Relaxed structures: NbSn3Se8

In NbSn3Se8, every Se atom was replaced by S or Te. Each began in the structure of NbSn3Se8, and the atoms and the lattice relaxed within its symmetry.

NbSn3S8 (P-6m2), unstable to distortion according to a learned potential, relaxed in PBE+D3(BJ):
{"group": "P-6m2", "cell": {"a": 3.518, "c": 23.553}, "sites": [["Nb", "1f", "2/3", "1/3", 0.5], ["S", "2h", "1/3", "2/3", 0.0689], ["S", "2h", "1/3", "2/3", 0.4367], ["S", "2i", "2/3", "1/3", 0.1845], ["S", "2i", "2/3", "1/3", 0.3224], ["Sn", "1e", "2/3", "1/3", 0], ["Sn", "2h", "1/3", "2/3", 0.2534]]}

NbSn3S8 (P-6m2), held on the lattice of NbSn3Se8, relaxed in PBE+D3(BJ):
{"group": "P-6m2", "cell": {"a": 3.713, "c": 23.493}, "sites": [["Nb", "1f", "2/3", "1/3", 0.5], ["S", "2h", "1/3", "2/3", 0.0684], ["S", "2h", "1/3", "2/3", 0.4392], ["S", "2i", "2/3", "1/3", 0.1865], ["S", "2i", "2/3", "1/3", 0.3235], ["Sn", "1e", "2/3", "1/3", 0], ["Sn", "2h", "1/3", "2/3", 0.2547]]}
